Magnetic moments of SmV4P2 (P42/mnm)

The starting structure is that of LuNi4P2 (P42/mnm), with Lu replaced by Sm, and Ni replaced by V.

Method
VASP relaxed the atoms and the lattice in PBE, with PBE PAW potentials (P, V_pv, Sm_3), a 520 eV cutoff, Gaussian smearing of 0.1 eV and 4×4×8 k-points along the computed cell's own vectors. The spins are collinear and spin–orbit coupling is left out, so no moment has an orbital part. An atom's moment is the part within a sphere round it, so the atoms' moments needn't add up to the cell's.

Computing times, on virtual CPUs of a shared server
Method | k-points | Work | Runs | Total CPU time
PBE (VASP) | 4×4×8 | 1 cell of 14 atoms, relaxed | 6 | 4.9 h
A total includes any relaxation, mostly from another method's geometry, and further runs for band edges, spin states, other properties or references, whose cells and meshes can differ.

The 4f electrons of Sm are frozen in the core, as in Sm³⁺, so no computed moment includes theirs. By Hund's rules the free ion has 0.71 μB, from spin and orbit together, and a crystal's field can lower that. The PBE formation energy is against the pure elements, each relaxed by the same method, and has no fitted corrections. In a test on known compounds, such values lay typically 0.05 eV per atom from measured enthalpies, and over 0.18 in one case of ten. It doesn't show whether the crystal is stable against other compounds.

Results
Net spin moment of the 14-atom cell, without the 4f electrons of Sm: PBE gives 0.00 μB
Formation energy: PBE gives −0.741 eV/atom
Volume: PBE gives 15.34 Å³ per atom

In PBE the state given has no atom with a moment of 0.1 μB or more, and no gap or one of under 0.1 eV. Its spins started with sizes of 2.5 μB on V. The crystal was first relaxed from a start with parallel spins, and two other patterns of signs were then tried at that geometry. Both ended with much the same moments as the first. An order that wasn't tried may lie lower. The relaxation kept the symmetry of the atoms and their starting spins. Any distortions of under 0.02 Å were then averaged out.

Structure
The crystal is tetragonal (P42/mnm). Its 14-atom cell in fractional coordinates:
a, b, c = 7.938, 7.938, 3.407 Å; α, β, γ = 90°, 90°, 90°
P 0.7144 0.7144 0.5
P 0.2856 0.2856 0.5
P 0.7856 0.2144 0
P 0.2144 0.7856 0
V 0.1628 0.5745 0.5
V 0.8372 0.4255 0.5
V 0.3372 0.0745 0
V 0.6628 0.9255 0
V 0.5745 0.1628 0.5
V 0.4255 0.8372 0.5
V 0.0745 0.3372 0
V 0.9255 0.6628 0
Sm 0.5 0.5 0
Sm 0 0 0.5

Spin moments in μB, without the 4f electrons of Sm, in the same order of atoms:
PBE: 0.00 0.00 0.00 0.00 0.00 0.00 0.00 0.00 0.00 0.00 0.00 0.00 0.00 0.00